Relaxed structures: MgCd2ZnO4

In MgCd2ZnO4, every Mg atom was replaced by Ca or Sn. Each began in the structure of MgCd2ZnO4, and the atoms and the lattice relaxed within its symmetry.

MgCd2ZnO4 (Imma), relaxed in PBEsol:
{"group": "Imma", "cell": {"a": 6.321, "b": 6.331, "c": 8.961}, "sites": [["Cd", "4a", 0, 0, 0], ["Cd", "4d", 0.25, 0.25, 0.75], ["Mg", "4c", 0.25, 0.25, 0.25], ["O", "8h", 0, 0.0204, 0.2577], ["O", "8i", 0.2307, 0.25, 0.4897], ["Zn", "4b", 0, 0, 0.5]]}

MgCd2ZnO4 (Imma), relaxed in r2SCAN+rVV10:
{"group": "Imma", "cell": {"a": 6.305, "b": 6.326, "c": 8.944}, "sites": [["Cd", "4a", 0, 0, 0], ["Cd", "4d", 0.25, 0.25, 0.75], ["Mg", "4c", 0.25, 0.25, 0.25], ["O", "8h", 0, 0.0208, 0.2578], ["O", "8i", 0.2313, 0.25, 0.4894], ["Zn", "4b", 0, 0, 0.5]]}

MgCd2ZnO4 (Imma), relaxed in HSE06:
{"group": "Imma", "cell": {"a": 6.33, "b": 6.344, "c": 8.975}, "sites": [["Cd", "4a", 0, 0, 0], ["Cd", "4d", 0.25, 0.25, 0.75], ["Mg", "4c", 0.25, 0.25, 0.25], ["O", "8h", 0, 0.0198, 0.2573], ["O", "8i", 0.2325, 0.25, 0.4898], ["Zn", "4b", 0, 0, 0.5]]}

CaCd2ZnO4 (Imma), unstable to distortion according to a learned potential, relaxed in PBEsol:
{"group": "Imma", "cell": {"a": 6.396, "b": 6.606, "c": 9.298}, "sites": [["Ca", "4a", 0, 0, 0], ["Cd", "4b", 0, 0, 0.5], ["Cd", "4d", 0.25, 0.25, 0.75], ["O", "8h", 0, 0.0331, 0.25], ["O", "8i", 0.2489, 0.25, 0.9925], ["Zn", "4c", 0.25, 0.25, 0.25]]}

CaCd2ZnO4 (Imma), unstable to distortion according to a learned potential, relaxed in r2SCAN+rVV10:
{"group": "Imma", "cell": {"a": 6.43, "b": 6.579, "c": 9.249}, "sites": [["Ca", "4a", 0, 0, 0], ["Cd", "4b", 0, 0, 0.5], ["Cd", "4d", 0.25, 0.25, 0.75], ["O", "8h", 0, 0.0264, 0.2502], ["O", "8i", 0.2492, 0.25, 0.9996], ["Zn", "4c", 0.25, 0.25, 0.25]]}

CaCd2ZnO4 (Imma), unstable to distortion according to a learned potential, relaxed in HSE06:
{"group": "Imma", "cell": {"a": 6.448, "b": 6.601, "c": 9.327}, "sites": [["Ca", "4a", 0, 0, 0], ["Cd", "4b", 0, 0, 0.5], ["Cd", "4d", 0.25, 0.25, 0.75], ["O", "8h", 0, 0.0285, 0.2501], ["O", "8i", 0.2497, 0.25, 0.9948], ["Zn", "4c", 0.25, 0.25, 0.25]]}

SnCd2ZnO4 (Imma), unstable to distortion according to a learned potential, relaxed in PBEsol:
{"group": "Imma", "cell": {"a": 6.729, "b": 6.741, "c": 9.323}, "sites": [["Cd", "4a", 0, 0, 0], ["Cd", "4c", 0.25, 0.25, 0.25], ["O", "8h", 0, 0.0102, 0.2924], ["O", "8i", 0.2323, 0.25, 0.0051], ["Sn", "4d", 0.25, 0.25, 0.75], ["Zn", "4b", 0, 0, 0.5]]}

SnCd2ZnO4 (Imma), unstable to distortion according to a learned potential, relaxed in r2SCAN+rVV10:
{"group": "Imma", "cell": {"a": 6.702, "b": 6.737, "c": 9.323}, "sites": [["Cd", "4a", 0, 0, 0], ["Cd", "4c", 0.25, 0.25, 0.25], ["O", "8h", 0, 0.0109, 0.2904], ["O", "8i", 0.2359, 0.25, 0.0047], ["Sn", "4d", 0.25, 0.25, 0.75], ["Zn", "4b", 0, 0, 0.5]]}

SnCd2ZnO4 (Imma), unstable to distortion according to a learned potential, relaxed in HSE06:
{"group": "Imma", "cell": {"a": 6.798, "b": 6.802, "c": 9.297}, "sites": [["Cd", "4a", 0, 0, 0], ["Cd", "4d", 0.25, 0.25, 0.75], ["O", "8h", 0, 0.0212, 0.7554], ["O", "8i", 0.2396, 0.25, 0.0414], ["Sn", "4b", 0, 0, 0.5], ["Zn", "4c", 0.25, 0.25, 0.25]]}
